Relaxed structures: RhPdZnAl

In RhPdZnAl, one Rh atom in 8 was replaced by Fe or Ag. All runs used one cell of 32 atoms, in which the atoms and the lattice relaxed.

RhPdZnAl (P4mm), relaxed in r2SCAN+SOC:
{"group": "P4mm", "cell": {"a": 3.021, "c": 5.96}, "sites": [["Al", "1b", 0.5, 0.5, 0.2292], ["Pd", "1a", 0, 0, 0.4855], ["Rh", "1a", 0, 0, 0.9969], ["Zn", "1b", 0.5, 0.5, 0.7448]]}

RhPdZnAl (P4mm), relaxed in HSE06:
{"group": "P4mm", "cell": {"a": 3.02, "c": 5.987}, "sites": [["Al", "1b", 0.5, 0.5, 0.2277], ["Pd", "1a", 0, 0, 0.4831], ["Rh", "1a", 0, 0, 0.9998], ["Zn", "1b", 0.5, 0.5, 0.7457]]}

RhPdZnAl (P4mm), relaxed in HSEsol:
{"group": "P4mm", "cell": {"a": 2.997, "c": 5.92}, "sites": [["Al", "1b", 0.5, 0.5, 0.2283], ["Pd", "1a", 0, 0, 0.4845], ["Rh", "1a", 0, 0, 0.9983], ["Zn", "1b", 0.5, 0.5, 0.7452]]}

Fe substituting for Rh in RhPdZnAl (P4mm), 1 in 8, relaxed in r2SCAN:
{"group": "I4mm", "cell": {"a": 8.505, "c": 11.939}, "sites": [["Al", "8d", 0, 0.2453, 0.1122], ["Al", "8d", 0, 0.2507, 0.6146], ["Fe", "2a", 0, 0, 0.998], ["Pd", "2a", 0, 0, 0.2415], ["Pd", "2a", 0, 0, 0.7415], ["Pd", "4b", 0, 0.5, 0.2431], ["Pd", "8c", 0.2494, 0.2494, 0.743], ["Rh", "2a", 0, 0, 0.4982], ["Rh", "4b", 0, 0.5, 0.4982], ["Rh", "8c", 0.2497, 0.2497, 0.4986], ["Zn", "8d", 0, 0.2438, 0.8751], ["Zn", "8d", 0, 0.25, 0.3723]]}

Fe substituting for Rh in RhPdZnAl (P4mm), 1 in 8, relaxed in PBEsol:
{"group": "I4mm", "cell": {"a": 8.487, "c": 11.862}, "sites": [["Al", "8d", 0, 0.2453, 0.1125], ["Al", "8d", 0, 0.2508, 0.615], ["Fe", "2a", 0, 0, 0.9976], ["Pd", "2a", 0, 0, 0.2421], ["Pd", "2a", 0, 0, 0.7419], ["Pd", "4b", 0, 0.5, 0.2434], ["Pd", "8c", 0.2495, 0.2495, 0.7433], ["Rh", "2a", 0, 0, 0.4979], ["Rh", "4b", 0, 0.5, 0.4978], ["Rh", "8c", 0.2494, 0.2494, 0.4982], ["Zn", "8d", 0, 0.2439, 0.8749], ["Zn", "8d", 0, 0.2501, 0.372]]}

Fe substituting for Rh in RhPdZnAl (P4mm), 1 in 8, relaxed in r2SCAN+SOC:
{"group": "I4mm", "cell": {"a": 8.505, "c": 11.937}, "sites": [["Al", "8d", 0, 0.2453, 0.1122], ["Al", "8d", 0, 0.2507, 0.6146], ["Fe", "2a", 0, 0, 0.998], ["Pd", "2a", 0, 0, 0.2415], ["Pd", "2a", 0, 0, 0.7416], ["Pd", "4b", 0, 0.5, 0.2431], ["Pd", "8c", 0.2494, 0.2494, 0.743], ["Rh", "2a", 0, 0, 0.4982], ["Rh", "4b", 0, 0.5, 0.4981], ["Rh", "8c", 0.2497, 0.2497, 0.4986], ["Zn", "8d", 0, 0.2438, 0.8751], ["Zn", "8d", 0, 0.25, 0.3723]]}

Fe substituting for Rh in RhPdZnAl (P4mm), 1 in 8, relaxed in HSE06:
{"group": "I4mm", "cell": {"a": 8.506, "c": 11.989}, "sites": [["Al", "8d", 0, 0.2451, 0.1115], ["Al", "8d", 0, 0.2503, 0.6136], ["Fe", "2a", 0, 0, 0.9996], ["Pd", "2a", 0, 0, 0.2397], ["Pd", "2a", 0, 0, 0.7403], ["Pd", "4b", 0, 0.5, 0.2419], ["Pd", "8c", 0.2492, 0.2492, 0.7419], ["Rh", "2a", 0, 0, 0.4995], ["Rh", "4b", 0, 0.5, 0.4996], ["Rh", "8c", 0.2499, 0.2499, 0.5003], ["Zn", "8d", 0, 0.2441, 0.8754], ["Zn", "8d", 0, 0.2497, 0.373]]}

Fe substituting for Rh in RhPdZnAl (P4mm), 1 in 8, relaxed in HSEsol:
{"group": "I4mm", "cell": {"a": 8.439, "c": 11.86}, "sites": [["Al", "8d", 0, 0.2449, 0.1117], ["Al", "8d", 0, 0.2505, 0.614], ["Fe", "2a", 0, 0, 0.999], ["Pd", "2a", 0, 0, 0.2408], ["Pd", "2a", 0, 0, 0.7409], ["Pd", "4b", 0, 0.5, 0.2426], ["Pd", "8c", 0.2494, 0.2494, 0.7426], ["Rh", "2a", 0, 0, 0.4988], ["Rh", "4b", 0, 0.5, 0.4988], ["Rh", "8c", 0.2498, 0.2498, 0.4995], ["Zn", "8d", 0, 0.2437, 0.8753], ["Zn", "8d", 0, 0.2497, 0.3727]]}

Ag substituting for Rh in RhPdZnAl (P4mm), 1 in 8, relaxed in PBEsol:
{"group": "I4mm", "cell": {"a": 8.569, "c": 11.853}, "sites": [["Ag", "2a", 0, 0, 0.9919], ["Al", "8d", 0, 0.2484, 0.6147], ["Al", "8d", 0, 0.2565, 0.1191], ["Pd", "2a", 0, 0, 0.2399], ["Pd", "2a", 0, 0, 0.7432], ["Pd", "4b", 0, 0.5, 0.2433], ["Pd", "8c", 0.2497, 0.2497, 0.2431], ["Rh", "2a", 0, 0, 0.498], ["Rh", "4b", 0, 0.5, 0.4979], ["Rh", "8c", 0.2479, 0.2479, 0.9987], ["Zn", "8d", 0, 0.2481, 0.3726], ["Zn", "8d", 0, 0.2557, 0.8694]]}

Ag substituting for Rh in RhPdZnAl (P4mm), 1 in 8, relaxed in r2SCAN+SOC (doubtful: it relaxed to a cell whose proportions differ from the given one's by over 8%):
{"group": "I4mm", "cell": {"a": 8.345, "c": 12.67}, "sites": [["Ag", "2a", 0, 0, 0.9879], ["Al", "8d", 0, 0.2491, 0.6129], ["Al", "8d", 0, 0.254, 0.1184], ["Pd", "2a", 0, 0, 0.2445], ["Pd", "2a", 0, 0, 0.7398], ["Pd", "4b", 0, 0.5, 0.2406], ["Pd", "8c", 0.2499, 0.2499, 0.2414], ["Rh", "2a", 0, 0, 0.4997], ["Rh", "4b", 0, 0.5, 0.0006], ["Rh", "8c", 0.2463, 0.2463, 0.0004], ["Zn", "8d", 0, 0.2502, 0.375], ["Zn", "8d", 0, 0.2591, 0.8697]]}

Ag substituting for Rh in RhPdZnAl (P4mm), 1 in 8, relaxed in HSE06:
{"group": "I4mm", "cell": {"a": 8.59, "c": 11.982}, "sites": [["Ag", "2a", 0, 0, 0.9921], ["Al", "8d", 0, 0.2477, 0.6136], ["Al", "8d", 0, 0.2575, 0.1187], ["Pd", "2a", 0, 0, 0.2378], ["Pd", "2a", 0, 0, 0.7421], ["Pd", "4b", 0, 0.5, 0.2418], ["Pd", "8c", 0.2495, 0.2495, 0.2417], ["Rh", "2a", 0, 0, 0.4999], ["Rh", "4b", 0, 0.5, 0.4997], ["Rh", "8c", 0.2478, 0.2478, 0.0005], ["Zn", "8d", 0, 0.2476, 0.3734], ["Zn", "8d", 0, 0.2572, 0.8696]]}

Ag substituting for Rh in RhPdZnAl (P4mm), 1 in 8, relaxed in HSEsol:
{"group": "I4mm", "cell": {"a": 8.526, "c": 11.844}, "sites": [["Ag", "2a", 0, 0, 0.9919], ["Al", "8d", 0, 0.2479, 0.614], ["Al", "8d", 0, 0.2572, 0.1188], ["Pd", "2a", 0, 0, 0.239], ["Pd", "2a", 0, 0, 0.7427], ["Pd", "4b", 0, 0.5, 0.2424], ["Pd", "8c", 0.2495, 0.2495, 0.2424], ["Rh", "2a", 0, 0, 0.499], ["Rh", "4b", 0, 0.5, 0.4989], ["Rh", "8c", 0.2479, 0.2479, 0.9997], ["Zn", "8d", 0, 0.2479, 0.3731], ["Zn", "8d", 0, 0.2567, 0.8695]]}
